Tetragonal Mg3SnS2Te2 from first principles

Mg3SnS2Te2 was built from Pb3SnS2Te2 (P4/mmm; itself made from Pb3SnTe4 by substitution) by replacing Pb by Ge, then replacing Ge by Mg.

Method
VASP relaxed the cell in r2SCAN, with PBE PAW potentials (Mg, S, Sn_d, Te), a 500 eV cutoff, Gaussian smearing of 0.1 eV. A copy was also relaxed with PBEsol (GPAW), the machine-learned potential PET-OMAD-S and LAK (VASP).

Computing times, on virtual CPUs of a shared server
Method | k-points | One run
r2SCAN (VASP) | 9×9×3 | not given
r2SCAN (GPAW) | 9×9×3 | 3.2 min on 8 CPUs
PBEsol (GPAW) | 9×9×3 | 2.1 min on 2 CPUs
LAK (VASP) | 9×9×3 | not given
HSE06 (VASP) | 5×5×2 | not given
PET-OMAD-S | n/a | under 1 s on 1 CPU
One run is the wall time to compute the 8-atom cell from scratch, at fixed geometry with those k-points, plus any analysis of its bands, orbitals and charges, which differs between methods.

A machine-learned potential finds that this structure, once disturbed, distorts and gains at least 92 meV per atom. The formation energy's elemental references include the S8 molecule.

Properties
Formation energy (eV/atom): r2SCAN gives −0.887, PBEsol gives −0.789, PET-OMAD-S gives −0.806, LAK gives −0.761
Volume per atom (Å³): r2SCAN gives 24.17, PBEsol gives 23.63, PET-OMAD-S gives 23.50, LAK gives 24.99

It has no band gap in r2SCAN.

Stability
At 0 K, PBEsol finds a vibration that is very soft or unstable.

Structure
The crystal is tetragonal, P4/mmm (No. 123), with a = 4.157 Å, c = 11.189 Å. Its sites are S 2g (0, 0, 0.2600); Sn 1a (0, 0, 0); Te 1c (1/2, 1/2, 0), 1d (1/2, 1/2, 1/2); Mg 2h (1/2, 1/2, 0.2539), 1b (0, 0, 1/2). Sn has 2 S at 2.91 and 4 Te at 2.94 Å.